Relaxed structures: V3PdCu

In V3PdCu, every Pd atom was replaced by Zn, Ag or Au. Each began in the structure of V3PdCu, and the atoms and the lattice relaxed within its symmetry.

V3PdCu (I4mm), relaxed in LDA (VASP):
{"group": "I4mm", "cell": {"a": 2.971, "c": 14.279}, "sites": [["Cu", "2a", 0, 0, 0.5991], ["Pd", "2a", 0, 0, 0.2033], ["V", "2a", 0, 0, 0.0023], ["V", "2a", 0, 0, 0.4079], ["V", "2a", 0, 0, 0.8096]]}

V3PdCu (I4mm), relaxed in MS-B86bl (VASP):
{"group": "I4mm", "cell": {"a": 3.032, "c": 14.38}, "sites": [["Cu", "2a", 0, 0, 0.6], ["Pd", "2a", 0, 0, 0.2035], ["V", "2a", 0, 0, 0.0039], ["V", "2a", 0, 0, 0.4079], ["V", "2a", 0, 0, 0.8071]]}

V3ZnCu (I4mm), relaxed in PBEsol (our DFT code):
{"group": "I4mm", "cell": {"a": 3.006, "c": 14.13}, "sites": [["Cu", "2a", 0, 0, 0.6062], ["V", "2a", 0, 0, 0.4046], ["V", "2a", 0, 0, 0.8112], ["V", "2a", 0, 0, 0.9997], ["Zn", "2a", 0, 0, 0.2006]]}

V3ZnCu (I4mm), relaxed in LDA (VASP):
{"group": "I4mm", "cell": {"a": 2.981, "c": 13.961}, "sites": [["Cu", "2a", 0, 0, 0.6065], ["V", "2a", 0, 0, 0.4046], ["V", "2a", 0, 0, 0.811], ["V", "2a", 0, 0, 0.9997], ["Zn", "2a", 0, 0, 0.2004]]}

V3ZnCu (I4mm), relaxed in MS-B86bl (VASP):
{"group": "I4mm", "cell": {"a": 3.033, "c": 14.21}, "sites": [["Cu", "2a", 0, 0, 0.6065], ["V", "2a", 0, 0, 0.0008], ["V", "2a", 0, 0, 0.404], ["V", "2a", 0, 0, 0.8101], ["Zn", "2a", 0, 0, 0.2009]]}

V3ZnCu (I4mm), relaxed in r2SCAN+SOC (our DFT code):
{"group": "I4mm", "cell": {"a": 3.021, "c": 14.228}, "sites": [["Cu", "2a", 0, 0, 0.6064], ["V", "2a", 0, 0, 0.4045], ["V", "2a", 0, 0, 0.8111], ["V", "2a", 0, 0, 0.9999], ["Zn", "2a", 0, 0, 0.2005]]}

V3AgCu (I4mm), relaxed in PBEsol (our DFT code):
{"group": "I4mm", "cell": {"a": 3.023, "c": 14.632}, "sites": [["Ag", "2a", 0, 0, 0.2007], ["Cu", "2a", 0, 0, 0.5961], ["V", "2a", 0, 0, 0.0009], ["V", "2a", 0, 0, 0.4077], ["V", "2a", 0, 0, 0.8169]]}

V3AgCu (I4mm), relaxed in LDA (VASP):
{"group": "I4mm", "cell": {"a": 2.997, "c": 14.469}, "sites": [["Ag", "2a", 0, 0, 0.2004], ["Cu", "2a", 0, 0, 0.5966], ["V", "2a", 0, 0, 0.0007], ["V", "2a", 0, 0, 0.4078], ["V", "2a", 0, 0, 0.8168]]}

V3AgCu (I4mm), relaxed in MS-B86bl (VASP):
{"group": "I4mm", "cell": {"a": 3.058, "c": 14.653}, "sites": [["Ag", "2a", 0, 0, 0.2006], ["Cu", "2a", 0, 0, 0.5971], ["V", "2a", 0, 0, 0.0018], ["V", "2a", 0, 0, 0.4072], ["V", "2a", 0, 0, 0.8156]]}

V3AgCu (I4mm), relaxed in r2SCAN+SOC (our DFT code):
{"group": "I4mm", "cell": {"a": 3.041, "c": 14.755}, "sites": [["Ag", "2a", 0, 0, 0.2005], ["Cu", "2a", 0, 0, 0.5958], ["V", "2a", 0, 0, 0.001], ["V", "2a", 0, 0, 0.4077], ["V", "2a", 0, 0, 0.8172]]}

V3AuCu (I4mm), relaxed in PBEsol (our DFT code):
{"group": "I4mm", "cell": {"a": 3.051, "c": 14.397}, "sites": [["Au", "2a", 0, 0, 0.2018], ["Cu", "2a", 0, 0, 0.5967], ["V", "2a", 0, 0, 0.0019], ["V", "2a", 0, 0, 0.408], ["V", "2a", 0, 0, 0.8139]]}

V3AuCu (I4mm), relaxed in LDA (VASP):
{"group": "I4mm", "cell": {"a": 3.025, "c": 14.291}, "sites": [["Au", "2a", 0, 0, 0.2016], ["Cu", "2a", 0, 0, 0.5966], ["V", "2a", 0, 0, 0.0015], ["V", "2a", 0, 0, 0.4082], ["V", "2a", 0, 0, 0.8144]]}

V3AuCu (I4mm), relaxed in MS-B86bl (VASP):
{"group": "I4mm", "cell": {"a": 3.079, "c": 14.398}, "sites": [["Au", "2a", 0, 0, 0.2017], ["Cu", "2a", 0, 0, 0.5978], ["V", "2a", 0, 0, 0.0031], ["V", "2a", 0, 0, 0.4077], ["V", "2a", 0, 0, 0.812]]}

V3AuCu (I4mm), relaxed in r2SCAN+SOC (our DFT code):
{"group": "I4mm", "cell": {"a": 3.069, "c": 14.46}, "sites": [["Au", "2a", 0, 0, 0.2019], ["Cu", "2a", 0, 0, 0.5971], ["V", "2a", 0, 0, 0.0021], ["V", "2a", 0, 0, 0.4079], ["V", "2a", 0, 0, 0.8133]]}
